Relaxed structures: Ga2O3

In Ga2O3, one Ga atom in 16 (4-fold site) was replaced by Be or Ta. All runs used one cell of 40 atoms, in which the atoms and the lattice relaxed.

Ga2O3 (C2/m), relaxed in r2SCAN0:
{"group": "C2/m", "cell": {"a": 12.168, "b": 3.018, "c": 5.771, "beta": 103.87}, "sites": [["Ga", "4i", 0.0905, 0, 0.2943], ["Ga", "4i", 0.1588, 0.5, 0.8147], ["O", "4i", 0.0036, 0.5, 0.2434], ["O", "4i", 0.1635, 0, 0.609], ["O", "4i", 0.1734, 0, 0.0639]]}

Be substituting for Ga (4-fold site) in Ga2O3 (C2/m), 1 in 16, spin-polarized, relaxed in r2SCAN:
40
Lattice="-4.7282 1.5074 -5.6293 -6.0981 -4.5256 -0.0165 -1.3673 6.0319 5.6123" pbc="T T T"
Ga -6.869 0.02 -4.582
O -11.041 -1.66 -4.266
O -4.964 0.151 -4.255
Be -4.07 1.505 -4.167
O -7.259 -1.486 -3.424
O -7.325 1.516 -3.449
O -3.639 1.513 -2.393
O -9.65 -0.003 -2.193
Ga -6.771 -1.496 -1.67
Ga -6.827 1.513 -1.693
Ga -6.805 4.509 -1.679
O -5.8 -3.008 -1.369
O -5.798 0.027 -1.395
O -5.8 2.999 -1.398
O -5.807 6.01 -1.377
Ga -3.921 -0.031 -1.024
Ga -10.016 1.528 -1.022
Ga -3.921 3.047 -1.011
O -8.12 -1.544 -0.398
O -2.042 0.031 -0.396
O -8.122 1.505 -0.357
O -8.112 4.528 -0.36
O -4.076 1.513 0.297
O -4.06 -1.513 0.361
O -10.231 3.011 0.381
O -4.067 4.519 0.373
Ga -8.274 -0.002 1.036
Ga -2.119 1.484 1.031
Ga -8.335 3.019 1.04
O -6.366 -0.042 1.356
O -6.394 3.046 1.36
Ga -5.401 1.512 1.635
Ga -5.392 -1.603 1.668
Ga -5.428 4.608 1.656
O -8.637 1.505 2.202
O -2.51 2.989 2.176
O -4.925 1.509 3.412
O -4.931 4.522 3.42
Ga -8.13 1.502 3.956
Ga -5.279 2.998 4.608

Be substituting for Ga (4-fold site) in Ga2O3 (C2/m), 1 in 16, spin-polarized, relaxed in PBEsol:
40
Lattice="-4.7714 1.5136 -5.6077 -6.1385 -4.5397 -0.0279 -1.3674 6.0529 5.5792" pbc="T T T"
Ga -6.937 0.03 -4.587
O -11.129 -1.655 -4.274
O -5.002 0.15 -4.251
Be -4.081 1.513 -4.006
O -7.299 -1.478 -3.425
O -7.371 1.525 -3.437
O -3.653 1.516 -2.373
O -9.716 0.008 -2.221
Ga -6.823 -1.497 -1.668
Ga -6.85 1.519 -1.684
Ga -6.853 4.525 -1.675
O -5.845 0.016 -1.377
O -5.847 3.023 -1.381
O -5.848 -3.016 -1.339
O -5.854 6.031 -1.34
Ga -3.925 0.03 -1.125
Ga -3.924 2.993 -1.115
Ga -10.083 1.527 -1.022
O -8.178 -1.539 -0.402
O -2.054 0.019 -0.388
O -8.181 1.515 -0.375
O -8.176 4.547 -0.374
O -4.081 -1.507 0.332
O -4.094 1.518 0.296
O -4.092 4.531 0.342
O -10.301 3.025 0.385
Ga -8.343 -0.01 0.997
Ga -2.157 1.495 1.014
Ga -8.414 3.027 1.026
O -6.423 -0.036 1.34
O -6.453 3.052 1.339
Ga -5.427 -1.59 1.618
Ga -5.441 1.517 1.605
Ga -5.464 4.612 1.608
O -8.676 1.496 2.175
O -2.536 3 2.165
O -4.974 1.515 3.391
O -4.959 4.527 3.372
Ga -8.176 1.508 3.93
Ga -5.307 3.016 4.589

Be substituting for Ga (4-fold site) in Ga2O3 (C2/m), 1 in 16, spin-polarized, relaxed in r2SCAN+D3(BJ)-ATM:
40
Lattice="-4.7171 1.5051 -5.6201 -6.083 -4.5181 -0.0169 -1.3637 6.0221 5.6027" pbc="T T T"
Ga -6.855 0.021 -4.575
O -11.015 -1.657 -4.259
O -4.952 0.151 -4.247
Be -4.06 1.503 -4.159
O -7.249 -1.483 -3.419
O -7.314 1.514 -3.443
O -3.625 1.508 -2.39
O -9.62 -0.002 -2.191
Ga -6.755 -1.493 -1.669
Ga -6.812 1.511 -1.692
Ga -6.791 4.502 -1.677
O -5.784 -3.003 -1.37
O -5.783 0.027 -1.395
O -5.785 2.995 -1.397
O -5.792 6 -1.376
Ga -3.909 -0.031 -1.025
Ga -9.989 1.525 -1.021
Ga -3.91 3.04 -1.013
O -8.099 -1.542 -0.396
O -2.035 0.031 -0.393
O -8.1 1.503 -0.354
O -8.091 4.521 -0.357
O -4.067 1.511 0.294
O -4.051 -1.51 0.357
O -10.208 3.006 0.379
O -4.058 4.513 0.37
Ga -8.256 -0.002 1.033
Ga -2.116 1.482 1.029
Ga -8.317 3.015 1.039
O -6.352 -0.041 1.355
O -6.38 3.041 1.36
Ga -5.385 1.51 1.633
Ga -5.378 -1.6 1.665
Ga -5.414 4.601 1.654
O -8.623 1.503 2.198
O -2.511 2.984 2.172
O -4.905 1.506 3.407
O -4.911 4.513 3.413
Ga -8.11 1.499 3.948
Ga -5.264 2.993 4.6

Be substituting for Ga (4-fold site) in Ga2O3 (C2/m), 1 in 16, spin-polarized, relaxed in HSE06:
40
Lattice="-4.7392 1.5081 -5.6448 -6.1052 -4.5289 -0.0227 -1.3648 6.0384 5.6239" pbc="T T T"
Ga -6.875 0.018 -4.594
O -11.059 -1.66 -4.297
O -4.974 0.152 -4.281
Be -4.103 1.507 -4.234
O -7.326 1.517 -3.462
O -7.252 -1.489 -3.44
O -3.657 1.509 -2.388
O -9.683 -0.006 -2.198
Ga -6.777 -1.497 -1.68
Ga -6.834 1.515 -1.705
Ga -6.81 4.512 -1.687
O -5.811 -3.012 -1.385
O -5.804 0.028 -1.407
O -5.804 3 -1.411
O -5.819 6.017 -1.389
Ga -3.934 -0.052 -0.991
Ga -10.031 1.532 -1.034
Ga -3.932 3.067 -0.982
O -8.133 -1.542 -0.411
O -2.049 0.03 -0.402
O -8.134 1.509 -0.371
O -8.127 4.528 -0.375
O -4.082 1.515 0.3
O -4.063 -1.52 0.371
O -10.246 3.015 0.369
O -4.069 4.532 0.386
Ga -8.276 0.002 1.034
Ga -2.112 1.485 1.031
Ga -8.338 3.025 1.032
O -6.365 -0.043 1.347
O -6.391 3.055 1.351
Ga -5.412 1.516 1.637
Ga -5.405 -1.611 1.674
Ga -5.44 4.623 1.666
O -8.627 1.511 2.194
O -2.493 2.992 2.178
O -4.94 1.511 3.414
O -4.952 4.53 3.432
Ga -8.138 1.504 3.954
Ga -5.285 2.999 4.612

Be substituting for Ga (4-fold site) in Ga2O3 (C2/m), 1 in 16, spin-polarized, relaxed in r2SCAN0:
40
Lattice="-4.6935 1.4964 -5.6061 -6.0497 -4.4941 -0.0198 -1.3551 5.9922 5.5884" pbc="T T T"
Ga -6.815 0.016 -4.562
O -10.963 -1.643 -4.265
O -4.933 0.146 -4.251
Be -4.068 1.496 -4.209
O -7.195 -1.479 -3.411
O -7.266 1.504 -3.436
O -3.613 1.497 -2.363
O -9.584 -0.006 -2.181
Ga -6.718 -1.484 -1.665
Ga -6.776 1.504 -1.691
Ga -6.752 4.477 -1.673
O -5.753 -2.988 -1.379
O -5.747 0.03 -1.4
O -5.748 2.976 -1.402
O -5.761 5.969 -1.382
Ga -3.894 -0.053 -0.982
Ga -9.936 1.519 -1.023
Ga -3.894 3.045 -0.972
O -8.057 -1.528 -0.4
O -2.028 0.03 -0.396
O -8.057 1.497 -0.361
O -8.051 4.493 -0.364
O -4.045 1.504 0.3
O -4.029 -1.508 0.366
O -10.153 2.992 0.367
O -4.034 4.498 0.382
Ga -8.203 0.003 1.032
Ga -2.099 1.474 1.025
Ga -8.265 3.002 1.031
O -6.309 -0.042 1.344
O -6.336 3.031 1.348
Ga -5.357 1.504 1.631
Ga -5.353 -1.599 1.667
Ga -5.387 4.587 1.658
O -8.557 1.499 2.186
O -2.481 2.97 2.167
O -4.887 1.499 3.394
O -4.899 4.495 3.411
Ga -8.068 1.492 3.932
Ga -5.236 2.976 4.584

Ta substituting for Ga (4-fold site) in Ga2O3 (C2/m), 1 in 16, spin-polarized, relaxed in r2SCAN:
40
Lattice="-4.6224 1.5219 -5.7325 -6.0718 -4.5738 0.075 -1.4375 6.0851 5.7996" pbc="T T T"
Ga -6.834 0.003 -4.634
O -4.901 0.074 -4.256
O -10.932 -1.653 -4.198
Ta -3.521 1.489 -3.909
O -7.358 -1.61 -3.487
O -7.231 1.504 -3.455
O -9.597 -0.041 -2.128
O -3.471 1.518 -2.027
Ga -6.839 -1.542 -1.667
Ga -6.779 1.509 -1.667
Ga -6.763 4.579 -1.665
O -5.807 -3.052 -1.391
O -5.801 -0.032 -1.397
O -5.789 3.036 -1.349
Ga -9.932 1.514 -1.053
Ga -3.937 -0.051 -0.906
Ga -3.917 3.079 -0.908
O -2.024 -0.016 -0.311
O -8.051 1.504 -0.266
O -8.034 4.589 -0.261
O -8.073 -1.531 -0.234
O -10.054 3.05 0.299
O -4.107 -1.546 0.41
O -4.08 1.513 0.429
O -4.077 4.583 0.399
Ga -8.135 3.049 1.047
Ga -2.172 1.491 1.103
Ga -8.269 -0.001 1.162
O -6.375 0 1.524
O -6.317 3.062 1.532
Ga -5.395 -1.556 1.796
Ga -5.343 1.509 1.787
Ga -5.33 4.604 1.809
O -8.826 1.619 2.314
O -2.529 3.04 2.26
O -4.892 1.525 3.561
O -4.934 4.587 3.614
Ga -8.287 1.527 4.139
O -1.161 4.603 4.331
Ga -5.322 3.051 4.694

Ta substituting for Ga (4-fold site) in Ga2O3 (C2/m), 1 in 16, spin-polarized, relaxed in PBEsol:
40
Lattice="-4.6038 1.5258 -5.7463 -6.0543 -4.5825 0.0816 -1.4399 6.0974 5.8192" pbc="T T T"
Ga -6.811 0.006 -4.645
O -10.877 -1.672 -4.184
O -4.865 0.091 -4.25
Ta -9.54 -3.09 -3.83
O -7.379 -1.63 -3.497
O -7.236 1.507 -3.467
O -9.544 -0.041 -2.114
O -3.436 1.522 -2.026
Ga -6.836 -1.548 -1.676
Ga -6.77 1.512 -1.676
Ga -6.755 4.589 -1.673
O -5.799 -3.058 -1.398
O -5.791 -0.036 -1.418
O -5.779 3.043 -1.36
Ga -9.908 1.519 -1.043
Ga -3.93 -0.05 -0.906
Ga -3.909 3.084 -0.907
O -2.016 -0.014 -0.301
O -8.044 -1.534 -0.215
O -8.021 1.507 -0.247
O -8.006 4.601 -0.241
O -10.036 3.056 0.301
O -4.103 -1.553 0.404
O -4.078 1.516 0.422
O -4.07 4.599 0.391
Ga -2.164 1.492 1.106
Ga -8.104 3.057 1.054
Ga -8.242 -0.001 1.168
O -6.35 -0.003 1.547
O -6.289 3.078 1.559
Ga -5.364 -1.566 1.82
Ga -5.319 1.514 1.81
Ga -5.293 4.626 1.832
O -8.84 1.636 2.322
O -2.546 3.047 2.26
O -4.856 1.529 3.587
O -4.896 4.597 3.642
Ga -8.285 1.532 4.15
O -1.172 4.614 4.333
Ga -5.317 3.057 4.717

Ta substituting for Ga (4-fold site) in Ga2O3 (C2/m), 1 in 16, spin-polarized, relaxed in r2SCAN+D3(BJ)-ATM:
40
Lattice="-4.6038 1.5183 -5.7236 -6.0511 -4.5643 0.0775 -1.4355 6.0732 5.7942" pbc="T T T"
Ga -6.809 0.003 -4.626
O -10.892 -1.652 -4.184
O -4.883 0.075 -4.244
Ta -3.496 1.483 -3.899
O -7.342 -1.611 -3.481
O -7.216 1.5 -3.449
O -9.554 -0.042 -2.119
O -3.451 1.516 -2.017
Ga -6.821 -1.539 -1.665
Ga -6.759 1.506 -1.665
Ga -6.745 4.57 -1.662
O -5.789 -3.046 -1.391
O -5.783 -0.033 -1.397
O -5.771 3.03 -1.348
Ga -9.898 1.511 -1.046
Ga -3.924 -0.051 -0.902
Ga -3.904 3.072 -0.904
O -2.015 -0.017 -0.306
O -8.02 1.5 -0.258
O -8.004 4.58 -0.252
O -8.042 -1.527 -0.225
O -10.022 3.043 0.297
O -4.097 -1.545 0.408
O -4.069 1.51 0.428
O -4.066 4.576 0.397
Ga -8.103 3.044 1.046
Ga -2.164 1.488 1.103
Ga -8.24 -0.001 1.162
O -6.353 -0.001 1.53
O -6.293 3.058 1.537
Ga -5.374 -1.556 1.799
Ga -5.321 1.506 1.792
Ga -5.307 4.598 1.812
O -8.806 1.62 2.314
O -2.532 3.035 2.257
O -4.866 1.523 3.561
O -4.909 4.579 3.615
Ga -8.266 1.524 4.137
O -1.161 4.594 4.321
Ga -5.307 3.045 4.692
